Computed properties of Ga3AlAsSb2P (Pm)

Ga3AlAsSb2P was derived from Ga3AlAsSb3 (Pmm2; itself made from GaSb by substitution) by replacing 33.3% of the Sb by P in an ordered pattern.

Structure relaxed by HSE06 in our DFT code. Relaxed separately: r2SCAN (our DFT code) and the hybrid HISS+SOC (our DFT code).

Computing times, on virtual CPUs of a shared AMD EPYC server
Method | k-points | One run
HSE06 (our DFT code) | 6×3×4 | 1.8 min on 2 CPUs
r2SCAN (our DFT code) | 6×3×4 | 76 s on 1 CPU
rSCAN (GPAW) | 6×3×4 | not given
HISS+SOC (our DFT code) | 4×2×3 | 4.1 min on 4 CPUs
One run is the wall time to compute the 8-atom cell from scratch, at fixed geometry with those k-points, plus any analysis of its bands, orbitals and charges, which differs between methods. Semilocal runs correct the energies, forces and stresses of HISS+SOC (our DFT code) for a coarse k-mesh, and a single run's time leaves them out.

The formation energy's elemental references include orthorhombic P. HISS is a doubly range-separated hybrid on PBE, with exact exchange only at middle range.

The crystal is monoclinic, Pm (No. 6), with a = 5.829 Å, b = 4.143 Å, c = 8.302 Å, β = 90.1°. Its sites are Al 1b (0.487, 1/2, 0.019); Ga 1a (0.972, 0, 0.239), 1b (0.522, 1/2, 0.478), 1a (0.021, 0, 0.764); As 1a (0.250, 0, 0.013); P 1b (0.749, 1/2, 0.240); Sb 1a (0.250, 0, 0.491), 1b (0.749, 1/2, 0.756). Al has 2 As at 2.49, 1 P at 2.39 and 1 Sb at 2.67 Å.

Method | Band gap (eV) | Formation energy (eV/atom) | Volume per atom (Å³) | Harmonic-mean electron mass (m_e)
HSE06 | 0.96 | −0.366 | 25.06 | n/a
r2SCAN | 0.61 | −0.359 | 24.98 | 0.171
HISS+SOC | 1.22 | n/a | 24.60 | 0.183

PBEsol in our DFT code disagrees on the band gap, giving 0.27 eV. AM05 in the program VASP disagrees on the formation energy, giving −0.228 eV/atom. mBEEF in the program VASP has no result, as its relaxation didn't settle in 14 steps.

At 0 K, HSE06 finds no imaginary vibration at the zone centre. Its HSE06 energy of mixing from Ga3AlAsSb3 and Ga3AlAsP3 in the Pmm2 structure is +19 meV/atom.